Relaxed structures: ZrMnAuIn

Films of ZrMnAuIn with (110) faces were cut to different thicknesses. Each has the bulk's composition, and bare surfaces. The in-plane lattice was held at the bulk's, and all atoms relaxed.

The (110) surface of ZrMnAuIn (P4mm), 4.9 Å film, spin-polarized, relaxed in PBE (Quantum ESPRESSO):
8
Lattice="6.4109 0 0 0 4.8926 0 0 0 15.4518" pbc="T T F"
In 6.346 2.446 5.991
Au 1.542 0 6.606
Zr 3.199 2.446 6.577
Mn 4.94 0 6.925
Mn 4.94 2.446 8.527
Au 1.542 2.446 8.845
Zr 3.199 0 8.875
In 6.346 0 9.461

The (110) surface of ZrMnAuIn (P4mm), 7.4 Å film, spin-polarized, relaxed in PBE (Quantum ESPRESSO):
12
Lattice="6.4109 0 0 0 4.8926 0 0 0 17.9036" pbc="T T F"
In 6.389 2.446 6.24
Au 1.739 0 6.479
Mn 4.8 0 6.58
Zr 3.282 2.446 6.591
Zr 3.18 0 8.952
In 6.329 0 8.952
Au 1.554 2.446 8.952
Mn 4.599 2.446 8.952
Mn 4.8 0 11.323
Zr 3.282 2.446 11.313
Au 1.739 0 11.424
In 6.389 2.446 11.664

The (110) surface of ZrMnAuIn (P4mm), 9.8 Å film, spin-polarized, relaxed in PBE (Quantum ESPRESSO):
16
Lattice="6.4109 0 0 0 4.8926 0 0 0 20.3554" pbc="T T F"
In 6.405 2.446 6.244
Au 1.695 0 6.538
Zr 3.282 2.446 6.495
Mn 4.921 0 6.755
Mn 4.604 2.446 8.72
Au 1.636 2.446 8.865
Zr 3.214 0 8.959
In 6.297 0 9.138
In 6.297 2.446 11.217
Zr 3.214 2.446 11.396
Au 1.636 0 11.491
Mn 4.604 0 11.636
Mn 4.921 2.446 13.601
Au 1.695 2.446 13.818
Zr 3.282 0 13.86
In 6.405 0 14.112
